Relaxed structures: TaNb2C2

In TaNb2C2, every Ta atom was replaced by Ti, V or Zr. Each began in the structure of TaNb2C2, and the atoms and the lattice relaxed within its symmetry.

TaNb2C2 (R-3m), relaxed in vdW-DF-cx (VASP):
{"group": "R-3m", "cell": {"a": 3.139, "c": 22.362}, "sites": [["C", "6c", 0, 0, 0.3918], ["Nb", "6c", 0, 0, 0.2213], ["Ta", "3a", 0, 0, 0]]}

TaNb2C2 (R-3m), relaxed in BEEF-vdW (VASP):
{"group": "R-3m", "cell": {"a": 3.158, "c": 22.511}, "sites": [["C", "6c", 0, 0, 0.3917], ["Nb", "6c", 0, 0, 0.2216], ["Ta", "3a", 0, 0, 0]]}

TaNb2C2 (R-3m), relaxed in r2SCAN+D3(BJ)+SOC (our DFT code):
{"group": "R-3m", "cell": {"a": 3.139, "c": 22.383}, "sites": [["C", "6c", 0, 0, 0.3915], ["Nb", "6c", 0, 0, 0.2214], ["Ta", "3a", 0, 0, 0]]}

TiNb2C2 (R-3m), relaxed in PBEsol (our DFT code):
{"group": "R-3m", "cell": {"a": 3.103, "c": 22.042}, "sites": [["C", "6c", 0, 0, 0.3905], ["Nb", "6c", 0, 0, 0.2227], ["Ti", "3a", 0, 0, 0]]}

TiNb2C2 (R-3m), relaxed in vdW-DF-cx (VASP):
{"group": "R-3m", "cell": {"a": 3.108, "c": 22.086}, "sites": [["C", "6c", 0, 0, 0.3905], ["Nb", "6c", 0, 0, 0.2224], ["Ti", "3a", 0, 0, 0]]}

TiNb2C2 (R-3m), relaxed in BEEF-vdW (VASP):
{"group": "R-3m", "cell": {"a": 3.129, "c": 22.237}, "sites": [["C", "6c", 0, 0, 0.3906], ["Nb", "6c", 0, 0, 0.2227], ["Ti", "3a", 0, 0, 0]]}

TiNb2C2 (R-3m), relaxed in r2SCAN+D3(BJ)+SOC (our DFT code):
{"group": "R-3m", "cell": {"a": 3.111, "c": 22.13}, "sites": [["C", "6c", 0, 0, 0.3906], ["Nb", "6c", 0, 0, 0.2224], ["Ti", "3a", 0, 0, 0]]}

VNb2C2 (R-3m), relaxed in PBEsol (our DFT code):
{"group": "R-3m", "cell": {"a": 3.075, "c": 21.537}, "sites": [["C", "6c", 0, 0, 0.3878], ["Nb", "6c", 0, 0, 0.2242], ["V", "3a", 0, 0, 0]]}

VNb2C2 (R-3m), relaxed in vdW-DF-cx (VASP):
{"group": "R-3m", "cell": {"a": 3.081, "c": 21.574}, "sites": [["C", "6c", 0, 0, 0.3878], ["Nb", "6c", 0, 0, 0.2238], ["V", "3a", 0, 0, 0]]}

VNb2C2 (R-3m), relaxed in BEEF-vdW (VASP):
{"group": "R-3m", "cell": {"a": 3.104, "c": 21.721}, "sites": [["C", "6c", 0, 0, 0.3881], ["Nb", "6c", 0, 0, 0.2242], ["V", "3a", 0, 0, 0]]}

VNb2C2 (R-3m), relaxed in r2SCAN+D3(BJ)+SOC (our DFT code):
{"group": "R-3m", "cell": {"a": 3.084, "c": 21.603}, "sites": [["C", "6c", 0, 0, 0.388], ["Nb", "6c", 0, 0, 0.2239], ["V", "3a", 0, 0, 0]]}

ZrNb2C2 (R-3m), relaxed in PBEsol (our DFT code):
{"group": "R-3m", "cell": {"a": 3.183, "c": 22.867}, "sites": [["C", "6c", 0, 0, 0.3961], ["Nb", "6c", 0, 0, 0.2205], ["Zr", "3a", 0, 0, 0]]}

ZrNb2C2 (R-3m), relaxed in vdW-DF-cx (VASP):
{"group": "R-3m", "cell": {"a": 3.189, "c": 22.91}, "sites": [["C", "6c", 0, 0, 0.3962], ["Nb", "6c", 0, 0, 0.2201], ["Zr", "3a", 0, 0, 0]]}

ZrNb2C2 (R-3m), relaxed in BEEF-vdW (VASP):
{"group": "R-3m", "cell": {"a": 3.211, "c": 23.064}, "sites": [["C", "6c", 0, 0, 0.3962], ["Nb", "6c", 0, 0, 0.2204], ["Zr", "3a", 0, 0, 0]]}

ZrNb2C2 (R-3m), relaxed in r2SCAN+D3(BJ)+SOC (our DFT code):
{"group": "R-3m", "cell": {"a": 3.196, "c": 22.956}, "sites": [["C", "6c", 0, 0, 0.3961], ["Nb", "6c", 0, 0, 0.2203], ["Zr", "3a", 0, 0, 0]]}

ZrNb2C2 (R-3m), held on the lattice of TaNb2C2, relaxed in r2SCAN (our DFT code):
{"group": "R-3m", "cell": {"a": 3.151, "c": 22.476}, "sites": [["C", "6c", 0, 0, 0.3961], ["Nb", "6c", 0, 0, 0.2194], ["Zr", "3a", 0, 0, 0]]}

ZrNb2C2 (R-3m), held on the lattice of TaNb2C2, relaxed in PBEsol (our DFT code):
{"group": "R-3m", "cell": {"a": 3.133, "c": 22.311}, "sites": [["C", "6c", 0, 0, 0.3962], ["Nb", "6c", 0, 0, 0.2195], ["Zr", "3a", 0, 0, 0]]}

ZrNb2C2 (R-3m), held on the lattice of TaNb2C2, relaxed in vdW-DF-cx (VASP):
{"group": "R-3m", "cell": {"a": 3.139, "c": 22.361}, "sites": [["C", "6c", 0, 0, 0.3962], ["Nb", "6c", 0, 0, 0.2193], ["Zr", "3a", 0, 0, 0]]}

ZrNb2C2 (R-3m), held on the lattice of TaNb2C2, relaxed in BEEF-vdW (VASP):
{"group": "R-3m", "cell": {"a": 3.158, "c": 22.511}, "sites": [["C", "6c", 0, 0, 0.3962], ["Nb", "6c", 0, 0, 0.2195], ["Zr", "3a", 0, 0, 0]]}

ZrNb2C2 (R-3m), held on the lattice of TaNb2C2, relaxed in r2SCAN+D3(BJ)+SOC (our DFT code):
{"group": "R-3m", "cell": {"a": 3.139, "c": 22.382}, "sites": [["C", "6c", 0, 0, 0.3961], ["Nb", "6c", 0, 0, 0.2193], ["Zr", "3a", 0, 0, 0]]}
